Li2SbNbO6 (R-3)

Li2SbNbO6 was derived from Li2TaNbO6 (R-3; itself made from LiNbO3 by substitution) by replacing Ta by Sb.

We optimised the atoms and lattice with plane-wave PBEsol in our DFT code, keeping the symmetry. We then ran the hybrid PBE0 (our DFT code) on the result. For comparison we relaxed it with the machine-learned potential PET-OMAD-S.

Computing times, on virtual CPUs of a shared Intel Xeon (Granite Rapids) server
Method | k-points | One run
PBEsol (our DFT code) | 6×6×6 | 36 s on 1 CPU
revTPSS (VASP) | 6×6×6 | not given
PBE0 (our DFT code) | 3×3×3 | 47 s on 1 CPU
PET-OMAD-S | n/a | under 1 s on 1 CPU
One run is the wall time to compute the 10-atom cell from scratch, at fixed geometry with those k-points, plus any analysis of its bands, orbitals and charges, which differs between methods.

The PBE0 k-mesh misses a band edge, which was reached by a step of 0.55 eV along the PBEsol bands. In PBEsol, the valence edge lies off the points of symmetry and was only roughly located, which at times puts the hole mass 10% or more off.

Band gap (eV): PBEsol gives 2.86, PBE0 gives 5.20
Formation energy (eV/atom): PBEsol gives −2.162
Volume per atom (Å³): PBEsol gives 10.50, PET-OMAD-S gives 10.54
Bulk modulus (GPa): PBEsol gives 148, PET-OMAD-S gives 140
Harmonic-mean electron mass (m_e): PBEsol gives 0.726
Harmonic-mean hole mass (m_e): PBEsol gives 2.18
Shear modulus (GPa): PBEsol gives 100, PET-OMAD-S gives 86
Debye temperature from elasticity (K): PBEsol gives 664, PET-OMAD-S gives 617
Highest TO phonon at Γ (cm⁻¹): PBEsol gives 823, PET-OMAD-S gives 817

In PBEsol the gap is indirect; the valence edge is mainly O p; the conduction edge is mainly Nb d, O p and Sb s.

At 0 K, PBEsol finds no imaginary vibration at the zone centre.

The crystal is trigonal, R-3 (No. 148, hexagonal axes), with a = 5.148 Å, c = 13.730 Å. Its sites are Li 6c (0, 0, 0.2789); O 18f (0.0056, 0.3784, 0.2529); Nb 3a (0, 0, 0); Sb 3b (0, 0, 1/2). Li has 3 O at 1.97 Å; Nb has 6 O at 1.98 Å; Sb has 6 O at 1.99 Å.